Relaxed structures: WRuNi2Si5

In WRuNi2Si5, a fraction x of the W atoms was replaced by V. Every composition used one cell of 18 atoms with 2 of these sites, and the atoms and the lattice relaxed.

WRuNi2Si5 (C2), relaxed in r2SCAN (VASP):
{"group": "C2", "cell": {"a": 5.547, "b": 16.603, "c": 3.887, "beta": 134.46}, "sites": [["Ni", "2a", 0, 0.0066, 0], ["Ni", "2a", 0, 0.6614, 0], ["Ru", "2a", 0, 0.3328, 0], ["Si", "2b", 0, 0.0837, 0.5], ["Si", "2b", 0, 0.2405, 0.5], ["Si", "2b", 0, 0.4243, 0.5], ["Si", "2b", 0, 0.5871, 0.5], ["Si", "2b", 0, 0.745, 0.5], ["W", "2b", 0, 0.9187, 0.5]]}

WRuNi2Si5 (C2), relaxed in PBEsol (VASP):
{"group": "C2", "cell": {"a": 5.542, "b": 16.558, "c": 3.884, "beta": 134.45}, "sites": [["Ni", "2a", 0, 0.0063, 0], ["Ni", "2a", 0, 0.6617, 0], ["Ru", "2a", 0, 0.3327, 0], ["Si", "2b", 0, 0.0834, 0.5], ["Si", "2b", 0, 0.2408, 0.5], ["Si", "2b", 0, 0.4239, 0.5], ["Si", "2b", 0, 0.587, 0.5], ["Si", "2b", 0, 0.7455, 0.5], ["W", "2b", 0, 0.9187, 0.5]]}

VWRu2Ni4Si10 (C2), relaxed in PBEsol (VASP):
{"group": "C2", "cell": {"a": 5.52, "b": 16.448, "c": 5.517, "beta": 90.65}, "sites": [["Ni", "4c", 0.2476, 0.7441, 0.7469], ["Ni", "4c", 0.2498, 0.5878, 0.248], ["Ru", "4c", 0.2476, 0.9167, 0.2527], ["Si", "2a", 0, 0.0077, 0], ["Si", "2a", 0, 0.1667, 0], ["Si", "2a", 0, 0.5038, 0], ["Si", "2a", 0, 0.6645, 0], ["Si", "2a", 0, 0.8261, 0], ["Si", "2b", 0, 0.005, 0.5], ["Si", "2b", 0, 0.1639, 0.5], ["Si", "2b", 0, 0.326, 0.5], ["Si", "2b", 0, 0.5085, 0.5], ["Si", "2b", 0, 0.6671, 0.5], ["V", "2b", 0, 0.8331, 0.5], ["W", "2a", 0, 0.3305, 0]]}

VRuNi2Si5 (Imm2), relaxed in r2SCAN (VASP):
{"group": "Imm2", "cell": {"a": 3.871, "b": 3.882, "c": 16.471}, "sites": [["Ni", "2a", 0, 0, 0.3378], ["Ni", "2a", 0, 0, 0.9938], ["Ru", "2a", 0, 0, 0.6665], ["Si", "2b", 0, 0.5, 0.0754], ["Si", "2b", 0, 0.5, 0.2575], ["Si", "2b", 0, 0.5, 0.417], ["Si", "2b", 0, 0.5, 0.755], ["Si", "2b", 0, 0.5, 0.915], ["V", "2b", 0, 0.5, 0.5819]]}

VRuNi2Si5 (started in Imm2), relaxed in PBEsol (VASP):
{"group": "C2", "cell": {"a": 5.476, "b": 16.419, "c": 3.87, "beta": 134.96}, "sites": [["Ni", "2a", 0, 0.0057, 0], ["Ni", "2a", 0, 0.6626, 0], ["Ru", "2a", 0, 0.3336, 0], ["Si", "2b", 0, 0.0824, 0.5], ["Si", "2b", 0, 0.243, 0.5], ["Si", "2b", 0, 0.4242, 0.5], ["Si", "2b", 0, 0.5851, 0.5], ["Si", "2b", 0, 0.7454, 0.5], ["V", "2b", 0, 0.9181, 0.5]]}
